Sb2Ga2S3Te3 (R3m)

The starting structure is that of Bi2Sb2Se3Te3 (R3m), with Bi replaced by Ga and Se replaced by S.

Method
VASP relaxed the cell in r2SCAN+rVV10, with PBE PAW potentials (S, Ga_d, Sb, Te), a 450 eV cutoff, Gaussian smearing of 0.1 eV. A copy was also relaxed with rev-vdW-DF2 (VASP).

Computing times, on virtual CPUs of a shared AMD EPYC server
Method | k-points | One run
r2SCAN+rVV10 (VASP) | 9×9×9 | 3.2 min on 12 CPUs
rev-vdW-DF2 (VASP) | 9×9×9 | 2.6 min on 6 CPUs
mBEEF (VASP) | 9×9×9 | 4.6 min on 6 CPUs
One run is the wall time to compute the 10-atom cell from scratch, at fixed geometry with those k-points, plus any analysis of its bands, orbitals and charges, which differs between methods.

A machine-learned potential finds that this structure, once disturbed, distorts and gains at least 39 meV per atom. The formation energy's elemental references include the S8 molecule. The density of states is a broadened average over interpolated bands, and can be 20% or more from the value at the Fermi level itself.

Structure
The crystal is trigonal (R3m). Its primitive cell in POSCAR format:
Sb2Ga2S3Te3
1.0
-3.924 0 0
1.962 -3.3983 0
1.962 1.1328 19.1012
S Ga Sb Te
3 2 2 3
Direct
0.9988 0.9994 0.9982
0.9866 0.4933 0.4799
0.2302 0.1151 0.3452
0.5993 0.7997 0.399
0.6117 0.3058 0.9175
0.394 0.697 0.091
0.3813 0.1907 0.572
0.2285 0.6142 0.8427
0.7912 0.3956 0.1868
0.7785 0.8892 0.6677

Properties
Property | Method and value
Formation energy (eV/atom) | r2SCAN+rVV10 gives −0.291, rev-vdW-DF2 gives −0.280
Volume per atom (Å³) | r2SCAN+rVV10 gives 25.47, rev-vdW-DF2 gives 25.42
Density of states at E_F (states/eV per atom) | r2SCAN+rVV10 gives 0.06, rev-vdW-DF2 gives 0.13

It has no band gap in r2SCAN+rVV10.